Relaxed structures: TiNbN2

Biaxial strain was applied to TiNbN2 in the (001) plane. Positive strain is tensile. The atoms and the rest of the lattice relaxed, so that the only stress is the imposed one.

TiNbN2 (P4/mmm), unstable to distortion according to a learned potential, relaxed in PBE (GPAW):
{"group": "P4/mmm", "cell": {"a": 3.074, "c": 4.322}, "sites": [["N", "1b", 0, 0, 0.5], ["N", "1c", 0.5, 0.5, 0], ["Nb", "1d", 0.5, 0.5, 0.5], ["Ti", "1a", 0, 0, 0]]}

TiNbN2 (P4/mmm), -1.5% biaxial strain in the (001) plane, relaxed in PBE (GPAW):
{"group": "P4/mmm", "cell": {"a": 3.028, "c": 4.356}, "sites": [["N", "1b", 0, 0, 0.5], ["N", "1c", 0.5, 0.5, 0], ["Nb", "1d", 0.5, 0.5, 0.5], ["Ti", "1a", 0, 0, 0]]}

TiNbN2 (P4/mmm), -0.75% biaxial strain in the (001) plane, relaxed in PBE (GPAW):
{"group": "P4/mmm", "cell": {"a": 3.051, "c": 4.339}, "sites": [["N", "1b", 0, 0, 0.5], ["N", "1c", 0.5, 0.5, 0], ["Nb", "1d", 0.5, 0.5, 0.5], ["Ti", "1a", 0, 0, 0]]}

TiNbN2 (P4/mmm), +0.75% biaxial strain in the (001) plane, relaxed in PBE (GPAW):
{"group": "P4/mmm", "cell": {"a": 3.097, "c": 4.309}, "sites": [["N", "1b", 0, 0, 0.5], ["N", "1c", 0.5, 0.5, 0], ["Nb", "1d", 0.5, 0.5, 0.5], ["Ti", "1a", 0, 0, 0]]}

TiNbN2 (P4/mmm), +1.5% biaxial strain in the (001) plane, relaxed in PBE (GPAW):
{"group": "P4/mmm", "cell": {"a": 3.12, "c": 4.298}, "sites": [["N", "1b", 0, 0, 0.5], ["N", "1c", 0.5, 0.5, 0], ["Nb", "1d", 0.5, 0.5, 0.5], ["Ti", "1a", 0, 0, 0]]}

TiNbN2 (P4/mmm), +1.5% biaxial strain in the (001) plane, other dimensions held, relaxed in PBE (GPAW):
{"group": "P4/mmm", "cell": {"a": 3.12, "c": 4.322}, "sites": [["N", "1b", 0, 0, 0.5], ["N", "1c", 0.5, 0.5, 0], ["Nb", "1d", 0.5, 0.5, 0.5], ["Ti", "1a", 0, 0, 0]]}
